SnSiN2 (P-6m2)

This crystal was modelled from ZnSiN2 (P-6m2; itself made from BN by substitution) by replacing Zn by Sn.

r2SCAN+D3(BJ): meta-GGA DFT (VASP), gave the structure
rev-vdW-DF2: plane-wave DFT (VASP), relaxed for itself

Computing times, on virtual CPUs of a shared Intel Xeon server
Method | k-points | One run
r2SCAN+D3(BJ) (VASP) | 14×14×7 | not given
r2SCAN+D3(BJ) (GPAW) | 14×14×7 | 2.4 min on 8 CPUs
rev-vdW-DF2 (VASP) | 14×14×7 | not given
r2SCAN+rVV10 (VASP) | 14×14×7 | not given
One run is the wall time to compute the 4-atom cell from scratch, at fixed geometry with those k-points, plus any analysis of its bands, orbitals and charges, which differs between methods.

A machine-learned potential finds that this structure, once disturbed, distorts and gains at least 674 meV per atom. The Fermi velocity is from interpolated bands, which at times puts it 10 to 20% too low. The density of states is a broadened average over interpolated bands, and can be 20% or more from the value at the Fermi level itself.

The crystal is hexagonal (P-6m2). Its primitive cell in JSON:
{"lattice_angstrom": [[3.3849, 0.0, 0.0], [-1.6924, 2.9314, 0.0], [0.0, 0.0, 5.695]], "species": ["N", "N", "Si", "Sn"], "fractional": [[0.6667, 0.3333, 0.0], [0.3333, 0.6667, 0.5], [0.0, 0.0, 0.0], [0.0, 0.0, 0.5]]}

Formation energy (eV/atom): r2SCAN+D3(BJ) gives 0.515, rev-vdW-DF2 gives 0.509
Volume per atom (Å³): r2SCAN+D3(BJ) gives 14.13, rev-vdW-DF2 gives 14.55
Density of states at E_F (states/eV per atom): r2SCAN+D3(BJ) gives 0.48, rev-vdW-DF2 gives 0.54
Highest phonon at Γ (cm⁻¹): rev-vdW-DF2 gives 766
Mean Fermi velocity (10⁵ m/s): r2SCAN+D3(BJ) gives 4.2, rev-vdW-DF2 gives 4.2

It has no band gap in r2SCAN+D3(BJ). Local-orbital LDA in the program SIESTA disagrees on the formation energy, giving 0.229 eV/atom.

At 0 K, rev-vdW-DF2 finds it unstable, with imaginary vibration at the zone centre (down to 412i cm⁻¹). In r2SCAN+D3(BJ) it is unstable against its elements.